Relaxed structures: Ga5AlAs6

Biaxial strain was applied to Ga5AlAs6 in the (001) plane. Positive strain is tensile. Indices refer to the conventional cell of the ordered crystal (Cm). On the hexagonal axes of the simpler crystal in which Al and Ga aren't told apart, (001) is of the type {10-11}. The atoms and the rest of the lattice relaxed, so that the only stress is the imposed one.

Ga5AlAs6 (Cm), relaxed in r2SCAN (VASP):
{"group": "Cm", "cell": {"a": 14.879, "b": 3.998, "c": 9.554, "beta": 105.9}, "sites": [["Al", "2a", 0.2226, 0.5, 0.9449], ["As", "2a", 0.0976, 0.5, 0.0692], ["As", "2a", 0.153, 0.5, 0.6807], ["As", "2a", 0.2639, 0, 0.4024], ["As", "2a", 0.3196, 0, 0.0137], ["As", "2a", 0.4307, 0.5, 0.7357], ["As", "2a", 0.4862, 0.5, 0.3473], ["Ga", "2a", 0.0554, 0, 0.6112], ["Ga", "2a", 0.1105, 0, 0.2223], ["Ga", "2a", 0.2773, 0.5, 0.5554], ["Ga", "2a", 0.3888, 0, 0.2782], ["Ga", "2a", 0.4443, 0, 0.8891]]}

Ga5AlAs6 (Cm), relaxed in PBE (GPAW):
{"group": "Cm", "cell": {"a": 15.117, "b": 4.065, "c": 9.709, "beta": 105.85}, "sites": [["Al", "2a", 0.2225, 0.5, 0.9446], ["As", "2a", 0.0981, 0.5, 0.0688], ["As", "2a", 0.1532, 0.5, 0.6816], ["As", "2a", 0.2639, 0, 0.4028], ["As", "2a", 0.3187, 0, 0.013], ["As", "2a", 0.4307, 0.5, 0.7361], ["As", "2a", 0.4862, 0.5, 0.347], ["Ga", "2a", 0.0555, 0, 0.6113], ["Ga", "2a", 0.1108, 0, 0.2221], ["Ga", "2a", 0.2774, 0.5, 0.5558], ["Ga", "2a", 0.3886, 0, 0.2777], ["Ga", "2a", 0.4443, 0, 0.8894]]}

Ga5AlAs6 (Cm), -1% biaxial strain in the (001) plane, relaxed in r2SCAN (VASP):
{"group": "Cm", "cell": {"a": 14.731, "b": 3.958, "c": 9.614, "beta": 105.78}, "sites": [["Al", "2a", 0.2224, 0.5, 0.9445], ["As", "2a", 0.0974, 0.5, 0.0686], ["As", "2a", 0.1537, 0.5, 0.6819], ["As", "2a", 0.2635, 0, 0.4019], ["As", "2a", 0.3203, 0, 0.0152], ["As", "2a", 0.4304, 0.5, 0.7352], ["As", "2a", 0.4868, 0.5, 0.3486], ["Ga", "2a", 0.0553, 0, 0.6109], ["Ga", "2a", 0.1103, 0, 0.2218], ["Ga", "2a", 0.2771, 0.5, 0.5549], ["Ga", "2a", 0.3887, 0, 0.278], ["Ga", "2a", 0.4441, 0, 0.8886]]}

Ga5AlAs6 (Cm), -1% biaxial strain in the (001) plane, relaxed in PBE (GPAW):
{"group": "Cm", "cell": {"a": 14.966, "b": 4.024, "c": 9.772, "beta": 105.73}, "sites": [["Al", "2a", 0.2225, 0.5, 0.9443], ["As", "2a", 0.0978, 0.5, 0.0682], ["As", "2a", 0.1539, 0.5, 0.6829], ["As", "2a", 0.2636, 0, 0.4021], ["As", "2a", 0.3194, 0, 0.0145], ["As", "2a", 0.4303, 0.5, 0.7355], ["As", "2a", 0.4869, 0.5, 0.3484], ["Ga", "2a", 0.0554, 0, 0.6111], ["Ga", "2a", 0.1105, 0, 0.2215], ["Ga", "2a", 0.2772, 0.5, 0.5552], ["Ga", "2a", 0.3885, 0, 0.2775], ["Ga", "2a", 0.4441, 0, 0.8889]]}

Ga5AlAs6 (Cm), -0.5% biaxial strain in the (001) plane, relaxed in r2SCAN (VASP):
{"group": "Cm", "cell": {"a": 14.805, "b": 3.978, "c": 9.584, "beta": 105.84}, "sites": [["Al", "2a", 0.2225, 0.5, 0.9447], ["As", "2a", 0.0975, 0.5, 0.0689], ["As", "2a", 0.1534, 0.5, 0.6813], ["As", "2a", 0.2637, 0, 0.4021], ["As", "2a", 0.32, 0, 0.0144], ["As", "2a", 0.4305, 0.5, 0.7354], ["As", "2a", 0.4865, 0.5, 0.348], ["Ga", "2a", 0.0554, 0, 0.6111], ["Ga", "2a", 0.1104, 0, 0.222], ["Ga", "2a", 0.2772, 0.5, 0.5551], ["Ga", "2a", 0.3888, 0, 0.2781], ["Ga", "2a", 0.4442, 0, 0.8888]]}

Ga5AlAs6 (Cm), -0.5% biaxial strain in the (001) plane, relaxed in PBE (GPAW):
{"group": "Cm", "cell": {"a": 15.041, "b": 4.045, "c": 9.74, "beta": 105.79}, "sites": [["Al", "2a", 0.2225, 0.5, 0.9444], ["As", "2a", 0.098, 0.5, 0.0685], ["As", "2a", 0.1535, 0.5, 0.6823], ["As", "2a", 0.2638, 0, 0.4025], ["As", "2a", 0.3191, 0, 0.0138], ["As", "2a", 0.4305, 0.5, 0.7358], ["As", "2a", 0.4865, 0.5, 0.3477], ["Ga", "2a", 0.0555, 0, 0.6112], ["Ga", "2a", 0.1107, 0, 0.2218], ["Ga", "2a", 0.2773, 0.5, 0.5555], ["Ga", "2a", 0.3886, 0, 0.2776], ["Ga", "2a", 0.4442, 0, 0.8891]]}

Ga5AlAs6 (Cm), +0.5% biaxial strain in the (001) plane, relaxed in r2SCAN (VASP):
{"group": "Cm", "cell": {"a": 14.954, "b": 4.018, "c": 9.525, "beta": 105.97}, "sites": [["Al", "2a", 0.2226, 0.5, 0.945], ["As", "2a", 0.0978, 0.5, 0.0695], ["As", "2a", 0.1527, 0.5, 0.68], ["As", "2a", 0.2641, 0, 0.4028], ["As", "2a", 0.3192, 0, 0.0129], ["As", "2a", 0.4309, 0.5, 0.7361], ["As", "2a", 0.4858, 0.5, 0.3466], ["Ga", "2a", 0.0554, 0, 0.6113], ["Ga", "2a", 0.1106, 0, 0.2226], ["Ga", "2a", 0.2775, 0.5, 0.5557], ["Ga", "2a", 0.3888, 0, 0.2782], ["Ga", "2a", 0.4445, 0, 0.8894]]}

Ga5AlAs6 (Cm), +0.5% biaxial strain in the (001) plane, relaxed in PBE (GPAW):
{"group": "Cm", "cell": {"a": 15.193, "b": 4.085, "c": 9.678, "beta": 105.92}, "sites": [["Al", "2a", 0.2225, 0.5, 0.9447], ["As", "2a", 0.0983, 0.5, 0.0691], ["As", "2a", 0.1528, 0.5, 0.6809], ["As", "2a", 0.2641, 0, 0.4032], ["As", "2a", 0.3183, 0, 0.0122], ["As", "2a", 0.4309, 0.5, 0.7365], ["As", "2a", 0.4858, 0.5, 0.3463], ["Ga", "2a", 0.0555, 0, 0.6114], ["Ga", "2a", 0.111, 0, 0.2224], ["Ga", "2a", 0.2776, 0.5, 0.5561], ["Ga", "2a", 0.3886, 0, 0.2777], ["Ga", "2a", 0.4444, 0, 0.8897]]}

Ga5AlAs6 (Cm), +1% biaxial strain in the (001) plane, relaxed in r2SCAN (VASP):
{"group": "Cm", "cell": {"a": 15.028, "b": 4.038, "c": 9.494, "beta": 106.04}, "sites": [["Al", "2a", 0.2226, 0.5, 0.945], ["As", "2a", 0.0981, 0.5, 0.0699], ["As", "2a", 0.1523, 0.5, 0.6792], ["As", "2a", 0.2643, 0, 0.4032], ["As", "2a", 0.3189, 0, 0.012], ["As", "2a", 0.4311, 0.5, 0.7365], ["As", "2a", 0.4854, 0.5, 0.3458], ["Ga", "2a", 0.0554, 0, 0.6113], ["Ga", "2a", 0.1107, 0, 0.223], ["Ga", "2a", 0.2776, 0.5, 0.5561], ["Ga", "2a", 0.3888, 0, 0.2781], ["Ga", "2a", 0.4447, 0, 0.8898]]}

Ga5AlAs6 (Cm), +1% biaxial strain in the (001) plane, relaxed in PBE (GPAW):
{"group": "Cm", "cell": {"a": 15.268, "b": 4.106, "c": 9.647, "beta": 105.99}, "sites": [["Al", "2a", 0.2225, 0.5, 0.9448], ["As", "2a", 0.0984, 0.5, 0.0694], ["As", "2a", 0.1525, 0.5, 0.6802], ["As", "2a", 0.2643, 0, 0.4035], ["As", "2a", 0.318, 0, 0.0114], ["As", "2a", 0.4311, 0.5, 0.7368], ["As", "2a", 0.4855, 0.5, 0.3455], ["Ga", "2a", 0.0556, 0, 0.6114], ["Ga", "2a", 0.1111, 0, 0.2227], ["Ga", "2a", 0.2777, 0.5, 0.5565], ["Ga", "2a", 0.3887, 0, 0.2778], ["Ga", "2a", 0.4446, 0, 0.89]]}

Ga5AlAs6 (Cm), +1% biaxial strain in the (001) plane, other dimensions held, relaxed in r2SCAN (VASP):
{"group": "Cm", "cell": {"a": 15.028, "b": 4.038, "c": 9.561, "beta": 106.05}, "sites": [["Al", "2a", 0.2226, 0.5, 0.945], ["As", "2a", 0.0979, 0.5, 0.0696], ["As", "2a", 0.1527, 0.5, 0.6799], ["As", "2a", 0.2641, 0, 0.4029], ["As", "2a", 0.3192, 0, 0.0127], ["As", "2a", 0.4309, 0.5, 0.7362], ["As", "2a", 0.4858, 0.5, 0.3465], ["Ga", "2a", 0.0554, 0, 0.6113], ["Ga", "2a", 0.1106, 0, 0.2226], ["Ga", "2a", 0.2775, 0.5, 0.5557], ["Ga", "2a", 0.3888, 0, 0.2781], ["Ga", "2a", 0.4445, 0, 0.8895]]}

Ga5AlAs6 (Cm), +1% biaxial strain in the (001) plane, other dimensions held, relaxed in PBE (GPAW):
{"group": "Cm", "cell": {"a": 15.268, "b": 4.106, "c": 9.716, "beta": 106.01}, "sites": [["Al", "2a", 0.2225, 0.5, 0.9447], ["As", "2a", 0.0983, 0.5, 0.0692], ["As", "2a", 0.1528, 0.5, 0.6808], ["As", "2a", 0.2642, 0, 0.4033], ["As", "2a", 0.3183, 0, 0.0121], ["As", "2a", 0.4309, 0.5, 0.7366], ["As", "2a", 0.4858, 0.5, 0.3461], ["Ga", "2a", 0.0555, 0, 0.6114], ["Ga", "2a", 0.111, 0, 0.2224], ["Ga", "2a", 0.2776, 0.5, 0.5562], ["Ga", "2a", 0.3886, 0, 0.2777], ["Ga", "2a", 0.4444, 0, 0.8897]]}
